Relaxed structures: ZrTa2C3

The Zr and Ta atoms of ZrTa2C3 were arranged in different patterns on the sites that they share. All patterns used one cell of 12 atoms with 6 of these sites, and the atoms and the lattice relaxed.

ZrTa2C3 (C2/m), Immm order, relaxed in PBE (VASP):
{"group": "C2/m", "cell": {"a": 5.569, "b": 9.644, "c": 3.213, "beta": 125.2}, "sites": [["C", "2c", 0, 0, 0.5], ["C", "4h", 0, 0.3276, 0.5], ["Ta", "4g", 0, 0.1652, 0], ["Zr", "2b", 0, 0.5, 0]]}

ZrTa2C3 (C2/c), relaxed in PBE (VASP):
{"group": "C2/c", "cell": {"a": 5.573, "b": 9.645, "c": 5.565, "beta": 109.48}, "sites": [["C", "4d", 0.25, 0.25, 0.5], ["C", "8f", 0.2405, 0.0862, 0.9975], ["Ta", "4e", 0, 0.0837, 0.25], ["Ta", "4e", 0, 0.2508, 0.75], ["Zr", "4e", 0, 0.418, 0.25]]}

ZrTa2C3 (C2/m), C2/m order, relaxed in PBE (VASP):
{"group": "C2/m", "cell": {"a": 5.567, "b": 9.636, "c": 5.576, "beta": 109.46}, "sites": [["C", "4i", 0.2408, 0.5, 0.7396], ["C", "8j", 0.2498, 0.3362, 0.2578], ["Ta", "2b", 0, 0.5, 0], ["Ta", "2c", 0, 0, 0.5], ["Ta", "4h", 0, 0.332, 0.5], ["Zr", "4g", 0, 0.1666, 0]]}
